Relaxed structures: VNi3

Films of VNi3 with (100) faces were cut to different thicknesses. Each has the bulk's composition, and bare surfaces. Indices refer to the conventional cell of the ordered crystal (Pmmn). On the hexagonal axes of the simpler crystal in which V and Ni aren't told apart, (100) is of the type {0001}. The in-plane lattice was held at the bulk's, and all atoms relaxed.

VNi3 (Pmmn), relaxed in r2SCAN+rVV10:
{"group": "Pmmn", "origin": 2, "cell": {"a": 4.054, "b": 4.909, "c": 4.326}, "sites": [["Ni", "2b", 0.25, 0.75, 0.1685], ["Ni", "4e", 0.25, 0.0006, 0.6629], ["V", "2a", 0.25, 0.25, 0.1548]]}

The (100) surface of VNi3 (Pmmn), 4.0 Å film, relaxed in r2SCAN:
8
Lattice="4.9235 0 0 0 4.3392 0 0 0 15.0248" pbc="T T F"
Ni 0 0.706 6.477
Ni 1.199 2.904 6.517
Ni 3.724 2.904 6.517
V 2.462 0.647 6.657
V 0 3.693 8.368
Ni 1.263 1.435 8.508
Ni 3.661 1.435 8.508
Ni 2.462 3.633 8.548

The (100) surface of VNi3 (Pmmn), 4.0 Å film, relaxed in PBEsol:
8
Lattice="4.913 0 0 0 4.3291 0 0 0 15.0248" pbc="T T F"
Ni 0 0.707 6.483
Ni 1.199 2.901 6.519
Ni 3.714 2.901 6.519
V 2.457 0.649 6.656
V 0 3.68 8.368
Ni 1.258 1.429 8.505
Ni 3.655 1.429 8.505
Ni 2.457 3.622 8.542

The (100) surface of VNi3 (Pmmn), 4.0 Å film, relaxed in r2SCAN+rVV10:
8
Lattice="4.9093 0 0 0 4.3261 0 0 0 15.0248" pbc="T T F"
Ni 0 0.705 6.479
Ni 1.196 2.895 6.517
Ni 3.713 2.895 6.517
V 2.455 0.648 6.654
V 0 3.679 8.371
Ni 1.259 1.432 8.508
Ni 3.651 1.432 8.508
Ni 2.455 3.621 8.545

The (100) surface of VNi3 (Pmmn), 6.1 Å film, relaxed in r2SCAN:
12
Lattice="4.9235 0 0 0 4.3392 0 0 0 17.0495" pbc="T T F"
Ni 0 0.704 6.498
Ni 1.192 2.904 6.541
Ni 3.732 2.904 6.541
V 2.462 0.691 6.604
Ni 1.227 1.428 8.525
Ni 3.697 1.428 8.525
Ni 2.462 3.602 8.525
V 0 3.656 8.525
V 2.462 0.691 10.446
Ni 1.192 2.904 10.509
Ni 3.732 2.904 10.509
Ni 0 0.704 10.552

The (100) surface of VNi3 (Pmmn), 6.1 Å film, relaxed in PBEsol:
12
Lattice="4.913 0 0 0 4.3291 0 0 0 17.0495" pbc="T T F"
Ni 0 0.703 6.506
Ni 1.192 2.898 6.549
Ni 3.721 2.898 6.549
V 2.457 0.69 6.605
Ni 1.225 1.425 8.525
Ni 3.688 1.425 8.525
V 0 3.644 8.525
Ni 2.457 3.596 8.525
V 2.457 0.69 10.444
Ni 0 0.703 10.543
Ni 1.192 2.898 10.501
Ni 3.721 2.898 10.501

The (100) surface of VNi3 (Pmmn), 6.1 Å film, relaxed in r2SCAN+rVV10:
12
Lattice="4.9093 0 0 0 4.3261 0 0 0 17.0495" pbc="T T F"
Ni 0 0.703 6.5
Ni 1.189 2.895 6.544
Ni 3.72 2.895 6.544
V 2.455 0.69 6.603
Ni 1.223 1.424 8.525
Ni 3.686 1.424 8.525
V 0 3.645 8.525
Ni 2.455 3.59 8.525
V 2.455 0.69 10.447
Ni 0 0.703 10.549
Ni 1.189 2.895 10.506
Ni 3.72 2.895 10.506

The (100) surface of VNi3 (Pmmn), 8.1 Å film, relaxed in r2SCAN:
16
Lattice="4.9235 0 0 0 4.3392 0 0 0 19.0743" pbc="T T F"
Ni 0 0.699 6.495
Ni 1.194 2.892 6.527
Ni 3.73 2.892 6.527
V 2.462 0.648 6.609
Ni 1.231 1.453 8.528
Ni 3.693 1.453 8.528
Ni 2.462 3.621 8.533
V 0 3.666 8.48
Ni 0 0.718 10.541
Ni 1.231 2.886 10.546
Ni 3.692 2.886 10.546
V 2.462 0.673 10.594
Ni 1.268 1.447 12.547
Ni 3.655 1.447 12.547
V 0 3.691 12.465
Ni 2.462 3.64 12.58

The (100) surface of VNi3 (Pmmn), 8.1 Å film, relaxed in PBEsol:
16
Lattice="4.913 0 0 0 4.3291 0 0 0 19.0743" pbc="T T F"
Ni 0 0.699 6.508
Ni 1.194 2.887 6.539
Ni 3.719 2.887 6.539
V 2.457 0.652 6.612
Ni 1.229 1.447 8.533
Ni 3.684 1.447 8.533
Ni 2.457 3.612 8.536
V 0 3.653 8.486
Ni 0 0.718 10.538
Ni 1.228 2.882 10.541
Ni 3.685 2.882 10.541
V 2.457 0.677 10.588
Ni 1.263 1.442 12.535
Ni 3.65 1.442 12.535
V 0 3.677 12.462
Ni 2.457 3.63 12.567

The (100) surface of VNi3 (Pmmn), 8.1 Å film, relaxed in r2SCAN+rVV10:
16
Lattice="4.9093 0 0 0 4.3261 0 0 0 19.0743" pbc="T T F"
Ni 0 0.699 6.501
Ni 1.191 2.884 6.533
Ni 3.718 2.884 6.533
V 2.455 0.651 6.609
Ni 1.227 1.449 8.531
Ni 3.682 1.449 8.531
Ni 2.455 3.608 8.533
V 0 3.654 8.486
Ni 0 0.718 10.541
Ni 1.228 2.878 10.543
Ni 3.682 2.878 10.543
V 2.455 0.672 10.588
Ni 1.264 1.442 12.542
Ni 3.646 1.442 12.542
V 0 3.675 12.465
Ni 2.455 3.627 12.573
